Tetragonal MgLaRhSi2 from first principles

MgLaRhSi2 was derived from MgLaPdSi2 (I-4m2) by replacing Pd by Rh.

Method
We optimised the atoms and lattice with plane-wave r2SCAN, keeping the symmetry. For comparison we relaxed it with the hybrid HSE06.

Computing times, on virtual CPUs of a shared AMD EPYC server
Method | k-points | One run
r2SCAN | 9×9×9 | 58 s on 1 CPU
r2SCAN+rVV10 | 9×9×9 | 26 s on 1 CPU
HSE06 | 7×7×7 | 78 s on 2 CPUs
PBEsol+DMFT (w2dynamics) | 10×10×10 | not given
One run is the wall time to compute the 5-atom cell from scratch, at fixed geometry with those k-points, plus any analysis of its bands, orbitals and charges, which differs between methods. DMFT's k-points and times are for primitive cells, which can have fewer atoms, and one run covers its bands and all the iterations of its loop.

In a related crystal, the Drude plasma energy (mean over directions) still moved with a finer grid through the Fermi surface. The plasma energy is the unscreened one, from the bands' slopes on the Fermi surface, which was sampled on a fine grid of its own, and not on the k-mesh. It is not the plasmon's energy, which is shifted by transitions between bands. Among metals that have been measured, Drude fits to optical data mostly come within 10% of such values for simple and noble metals. They are up to about 40% lower for transition metals and their compounds, and lower still for strongly correlated ones. The mean over directions is a root mean square. The resistivity is only the part that phonons cause in a perfect, ordered crystal, by the Boltzmann equation with harmonic phonons and no thermal expansion. In tests, half of 74 compounds measured 1.1 to 2 times r2SCAN's value, or 1.2 to 2.1 times PBEsol's, in part from their defects. A quarter measured more, carbides often several times as much, and a few about a third less than was computed. The mean over directions is the inverse of the mean conductivity, and is near a polycrystal's value. HSE06 tends to make a metal's bands too wide and its moments too large, so a GGA is often nearer to measurement.

Structure
data_MgLaRhSi2
_symmetry_space_group_name_H-M 'I-4m2'
_symmetry_Int_Tables_number 119
_cell_length_a 4.168
_cell_length_b 4.168
_cell_length_c 10.853
_cell_angle_alpha 90
_cell_angle_beta 90
_cell_angle_gamma 90
loop_
_atom_site_label
_atom_site_fract_x
_atom_site_fract_y
_atom_site_fract_z
Mg1 0 0.5 0.25
Si1 0 0 0.388
Rh1 0.5 0 0.25
La1 0 0 0

Stability
At 0 K, r2SCAN finds no imaginary vibration in a supercell of 135 atoms.

Properties
Property | r2SCAN | HSE06
Formation energy (eV/atom) | −0.780 | −0.843
Volume per atom (Å³) | 18.85 | 18.66
Resistivity from phonons at 300 K (mean over directions), in μΩ cm | 25.4 | n/a
Drude plasma energy (mean over directions), in eV | 3.46 | n/a

It has no band gap in r2SCAN. It has none in HSE06 either. Dynamical mean-field theory (PBEsol+DMFT in w2dynamics; U = 4.5 eV and J = 0.67 eV on Rh d; no 4f states) describes the paramagnet at 600 K. Such results depend on U and J. The paramagnet is a Fermi liquid. It has a mass enhancement of 1.0 and no large unscreened d moment.